Hf3Zr3CN5 (P31m)

This crystal was derived from HfZrN2 (P-6m2; itself made from HfN by substitution) by replacing 16.7% of the N by C in an ordered pattern.

How was it computed?
VASP relaxed the cell in PBEsol, with PBE PAW potentials (C, N, Zr_sv, Hf_pv), a 520 eV cutoff, Gaussian smearing of 0.1 eV. A copy was also relaxed with the machine-learned potential PET-MAD-S 1.6.

Computing times, on virtual CPUs of a shared server
Method | k-points | One run
PBEsol (VASP) | 6×6×6 | 4 min on 1 CPU
PET-MAD-S 1.6 | n/a | under 1 s on 1 CPU
One run is the wall time to compute the 12-atom cell from scratch, at fixed geometry with those k-points, plus any analysis of its bands, orbitals and charges, which differs between methods.

The formation energy's elemental references include diamond-cubic C. The density of states is a broadened average over interpolated bands, and can be 20% or more from the value at the Fermi level itself.

What does the calculation predict?
Property | PBEsol | PET-MAD-S 1.6
Formation energy (eV/atom) | −1.753 | −1.793
Volume per atom (Å³) | 11.72 | 11.93
Bulk modulus (GPa) | n/a | 240
Density of states within 0.4 eV of E_F (states/eV per atom) | 0.26 | n/a

It has no band gap in PBEsol, and the states at the Fermi level are mainly Zr d and Hf d.

What is known of its stability?
At 0 K, PET-MAD-S 1.6 finds no imaginary vibration in a supercell of 48 atoms.

Where are the atoms?
Trigonal, P31m (No. 157), with a = 5.467 Å, c = 5.436 Å
C 1a (0, 0, 0.747)
N 2b (1/3, 2/3, 0.746), 1a (0, 0, 0.253), 2b (1/3, 2/3, 0.254)
Zr 3c (0, 0.6663, 0.997)
Hf 3c (0, 0.3339, 0.503)